Relaxed structures: Ta2NbWO6

In Ta2NbWO6, every O atom was replaced by S or Se. Each began in the structure of Ta2NbWO6, and the atoms and the lattice relaxed within its symmetry.

Ta2NbWO6 (R3), relaxed in PBEsol (our DFT code):
{"group": "R3", "cell": {"a": 4.811, "c": 16.637}, "sites": [["Nb", "3a", 0, 0, 0.3366], ["O", "9b", 0.0009, 0.3324, 0.9165], ["O", "9b", 0.0019, 0.6773, 0.7503], ["Ta", "3a", 0, 0, 0.1637], ["Ta", "3a", 0, 0, 0.6631], ["W", "3a", 0, 0, 0.8362]]}

Ta2NbWO6 (R3), relaxed in TM (VASP):
{"group": "R3", "cell": {"a": 4.829, "c": 16.841}, "sites": [["Nb", "3a", 0, 0, 0.3365], ["O", "9b", 0.0004, 0.3345, 0.5836], ["O", "9b", 0.0033, 0.6766, 0.7499], ["Ta", "3a", 0, 0, 0.1639], ["Ta", "3a", 0, 0, 0.6633], ["W", "3a", 0, 0, 0.836]]}

Ta2NbWS6 (R3), relaxed in r2SCAN (our DFT code):
{"group": "R3", "cell": {"a": 5.789, "c": 18.246}, "sites": [["Nb", "3a", 0, 0, 0.333], ["S", "9b", 0.0035, 0.6688, 0.0846], ["S", "9b", 0.0126, 0.3342, 0.5819], ["Ta", "3a", 0, 0, 0.1677], ["Ta", "3a", 0, 0, 0.6666], ["W", "3a", 0, 0, 0.8331]]}

Ta2NbWS6 (R3), relaxed in TM (VASP):
{"group": "R3", "cell": {"a": 5.7, "c": 18.505}, "sites": [["Nb", "3a", 0, 0, 0.3318], ["S", "9b", 0.0069, 0.6716, 0.0846], ["S", "9b", 0.0147, 0.3341, 0.582], ["Ta", "3a", 0, 0, 0.1686], ["Ta", "3a", 0, 0, 0.6679], ["W", "3a", 0, 0, 0.8321]]}

Ta2NbWS6 (R3), relaxed in HSE06 (our DFT code):
{"group": "R3", "cell": {"a": 5.711, "c": 18.416}, "sites": [["Nb", "3a", 0, 0, 0.6674], ["S", "9b", 0.0012, 0.3461, 0.7513], ["S", "9b", 0.0021, 0.6711, 0.5822], ["Ta", "3a", 0, 0, 0.333], ["Ta", "3a", 0, 0, 0.8321], ["W", "3a", 0, 0, 0.1671]]}

Ta2NbWSe6 (R3), unstable to distortion according to a learned potential, relaxed in r2SCAN (our DFT code) (doubtful: it relaxed to a cell whose proportions differ from the given one's by over 8%):
{"group": "R3", "cell": {"a": 6.284, "c": 18.032}, "sites": [["Nb", "3a", 0, 0, 0.6704], ["Se", "9b", 0.0007, 0.3518, 0.7516], ["Se", "9b", 0.0104, 0.6767, 0.5822], ["Ta", "3a", 0, 0, 0.3297], ["Ta", "3a", 0, 0, 0.828], ["W", "3a", 0, 0, 0.1705]]}

Ta2NbWSe6 (R3), unstable to distortion according to a learned potential, relaxed in TM (VASP):
{"group": "R3", "cell": {"a": 6.013, "c": 19.072}, "sites": [["Nb", "3a", 0, 0, 0.67], ["Se", "9b", 0.0004, 0.3523, 0.7514], ["Se", "9b", 0.0012, 0.6558, 0.2488], ["Ta", "3a", 0, 0, 0.3302], ["Ta", "3a", 0, 0, 0.8292], ["W", "3a", 0, 0, 0.17]]}

Ta2NbWSe6 (R3), unstable to distortion according to a learned potential, relaxed in HSE06 (our DFT code):
{"group": "R3", "cell": {"a": 6.037, "c": 18.954}, "sites": [["Nb", "3a", 0, 0, 0.6693], ["Se", "9b", 0.0009, 0.3506, 0.7513], ["Se", "9b", 0.0014, 0.6586, 0.2489], ["Ta", "3a", 0, 0, 0.3312], ["Ta", "3a", 0, 0, 0.8297], ["W", "3a", 0, 0, 0.1693]]}
